Crystal record: HfPd2Sn (Fm-3m)

The starting structure is a calculated one from the Materials Cloud three-dimensional crystals database, as copied in the data set Massive Atomic Diversity.

Structure relaxed by r2SCAN in our DFT code. Also run on that structure: the hybrid HSE06 (our DFT code). Relaxed separately: PBEsol (our DFT code) and the machine-learned potential MACE-MPA-0.

Computing times, on virtual CPUs of a shared AMD EPYC server
Method | k-points | One run
r2SCAN (our DFT code) | 10×10×10 | 28 s on 1 CPU
r2SCAN (VASP) | 10×10×10 | not given
PBEsol (our DFT code) | 10×10×10 | 19 s on 1 CPU
OFR2 (VASP) | 10×10×10 | not given
r2SCAN+SOC (our DFT code) | 10×10×10 | 46 s on 1 CPU
HSE06 (our DFT code) | 10×10×10 | 82 s on 8 CPUs
HISS (our DFT code) | 10×10×10 | 91 s on 8 CPUs
MACE-MPA-0 | n/a | under 1 s on 1 CPU
One run is the wall time to compute the 4-atom cell from scratch, at fixed geometry with those k-points, plus any analysis of its bands, orbitals and charges, which differs between methods.

The Fermi velocity is from interpolated bands, which at times puts it 10 to 20% too low. HSE06 tends to make a metal's bands too wide and its moments too large, so a GGA is often nearer to measurement. The density of states is a broadened average over interpolated bands, and can be 20% or more from the value at the Fermi level itself.

data_HfPd2Sn
_symmetry_space_group_name_H-M 'Fm-3m'
_symmetry_Int_Tables_number 225
_cell_length_a 6.56
_cell_length_b 6.56
_cell_length_c 6.56
_cell_angle_alpha 90
_cell_angle_beta 90
_cell_angle_gamma 90
loop_
_atom_site_label
_atom_site_fract_x
_atom_site_fract_y
_atom_site_fract_z
Pd1 0.25 0.25 0.25
Sn1 0 0 0.5
Hf1 0 0 0

Property | r2SCAN | HSE06 | PBEsol | MACE-MPA-0
Formation energy (eV/atom) | −0.711 | n/a | −0.736 | −0.713
Volume per atom (Å³) | 17.64 | n/a | 17.33 | 17.98
Bulk modulus (GPa) | n/a | n/a | n/a | 146
Density of states at E_F (states/eV per atom) | 0.37 | 0.29 | 0.40 | n/a
Highest phonon at Γ (cm⁻¹) | n/a | n/a | 147 | 152
Mean Fermi velocity (10⁵ m/s) | 5.6 | 6.5 | 5.3 | n/a

It has no band gap in r2SCAN, and the states at the Fermi level are mainly Hf d and Pd d. It has none in HSE06 or HISS either.

The measured lattice constant a is 6.5272 Å at 300 K (Su et al., 2023), while r2SCAN gives 6.560 Å. The measured volume per atom is 17.38 Å³ at 300 K (Su et al., 2023), while r2SCAN gives 17.64 Å³.

At 0 K, PBEsol finds almost no stiffness against one strain.